Relaxed structures: SnSi2C3

One point defect at a time was put into SnSi2C3: C vacancy (4-fold site); C-on-Si antisite. The perfect cell has 30 atoms. Its lattice was held, and the atoms relaxed.

A neutral C vacancy (4-fold site) in SnSi2C3 (Imm2), 30-atom cell, relaxed in PBE (GPAW):
29
Lattice="-4.8634 4.8855 -2.3128 -4.8634 -4.8855 -2.3128 -6.4846 0 4.6256" pbc="T T T"
Sn -11.263 0 -3.496
Sn -7.905 0 -3.423
C -8.129 -1.799 -2.157
C -4.847 -1.816 -2.163
C -8.129 1.799 -2.157
C -4.847 1.816 -2.163
Si -6.492 -1.666 -1.14
Si -3.241 -1.686 -1.13
Si -9.753 -1.647 -1.147
Si -9.753 1.647 -1.147
Si -6.492 1.666 -1.14
Si -3.241 1.686 -1.13
C -3.192 0 -0.254
C -9.871 0 -0.21
C -6.521 0 -0.234
C -9.747 -3.083 0.084
C -6.469 -3.103 0.088
C -9.747 3.083 0.084
C -6.469 3.103 0.088
Si -8.107 -3.275 1.057
Sn -4.858 0 1.138
Si -8.107 3.275 1.057
Si -11.32 -3.206 1.172
Sn -11.55 0 1.228
Sn -8.178 0 1.167
Si -11.32 3.206 1.172
C -8.1 -1.868 2.429
C -8.1 1.868 2.429
C -6.348 0 4.37

A neutral C-on-Si antisite in SnSi2C3 (Imm2), 30-atom cell, relaxed in PBE (GPAW):
30
Lattice="-4.8634 4.8855 -2.3128 -4.8634 -4.8855 -2.3128 -6.4846 0 4.6256" pbc="T T T"
Sn -8.149 0.005 -3.487
C -8.142 -1.816 -2.171
C -8.104 1.786 -2.198
C -4.825 1.85 -2.207
Si -6.484 -1.709 -1.182
Si -3.26 -1.707 -1.186
Si -6.461 1.664 -1.152
Si -9.773 -1.671 -1.093
Si -9.737 1.656 -1.136
Si -3.199 1.66 -1.132
C -6.445 -0.028 -0.29
C -3.283 -0.026 -0.278
C -12.973 -0.002 -0.222
C -9.719 0.008 -0.222
C -6.53 -3.108 0.111
C -9.698 3.079 0.138
C -6.475 3.109 0.099
C -9.922 -3.097 0.237
Sn -1.614 0.012 1.095
Si -11.335 3.301 1.14
C -11.348 -3.221 1.181
Si -8.165 -3.228 1.193
Sn -11.347 -0.017 1.173
Sn -8.063 0.022 1.16
Sn -4.87 0.014 1.187
Si -8.054 3.218 1.21
C -11.355 -1.972 2.282
C -8.1 -1.783 2.423
C -7.908 1.789 2.54
C -6.487 0.212 4.256
